Ba3La6CoNi2 (P-31m)

Ba3La6CoNi2 was built from BaLa2Co (P-3m1) by replacing 66.7% of the Co by Cu in an ordered pattern, then replacing Cu by Ni.

Method
We optimised the atoms and lattice with plane-wave r2SCAN, keeping the symmetry. For comparison we relaxed it with the hybrid HSE06, PBEsol and the machine-learned potential MACE-MPA-0.

Computing times, on virtual CPUs of a shared AMD EPYC server
Method | k-points | One run
r2SCAN | 5×5×4 | 2.1 min on 1 CPU
PBEsol | 5×5×4 | 70 s on 1 CPU
r2SCAN (second run) | 5×5×4 | 99 s on 1 CPU
HSE06 | 5×5×4 | 1.8 min on 8 CPUs
MACE-MPA-0 | n/a | under 1 s on 1 CPU
One run is the wall time to compute the 12-atom cell from scratch, at fixed geometry with those k-points, plus any analysis of its bands, orbitals and charges, which differs between methods.

The properties listed below are for a state with no moment on Co or Ni. HSE06 tends to make a metal's bands too wide and its moments too large, so a GGA is often nearer to measurement. The density of states is a broadened average over interpolated bands, and can be 20% or more from the value at the Fermi level itself.

Structure
data_Ba3La6CoNi2
_symmetry_space_group_name_H-M 'P-31m'
_symmetry_Int_Tables_number 162
_cell_length_a 7.252
_cell_length_b 7.252
_cell_length_c 9.972
_cell_angle_alpha 90
_cell_angle_beta 90
_cell_angle_gamma 120
loop_
_atom_site_label
_atom_site_fract_x
_atom_site_fract_y
_atom_site_fract_z
Ni1 0.3333 0.6667 0.5
Co1 0 0 0.5
Ba1 0.3333 0.6667 0
Ba2 0 0 0
La1 0 0.3254 0.6452

Properties
Property | Method and value
Formation energy (eV/atom) | r2SCAN gives −0.053, HSE06 gives −0.040, PBEsol gives −0.072, MACE-MPA-0 gives −0.108
Volume per atom (Å³) | r2SCAN gives 37.85, HSE06 gives 38.65, PBEsol gives 35.20, MACE-MPA-0 gives 37.35
Bulk modulus (GPa) | PBEsol gives 21, MACE-MPA-0 gives 18
Density of states within 0.4 eV of E_F (states/eV per atom) | r2SCAN gives 1.15, HSE06 gives 1.00, PBEsol gives 1.17
Shear modulus (GPa) | PBEsol gives 8, MACE-MPA-0 gives 4
Debye temperature from elasticity (K) | PBEsol gives 123, MACE-MPA-0 gives 86

It has no band gap in r2SCAN. It has none in HSE06 either.

Stability
At 0 K, PBEsol finds no imaginary vibration at the zone centre, though MACE-MPA-0 finds it unstable, with imaginary vibration at the zone centre (down to 32i cm⁻¹).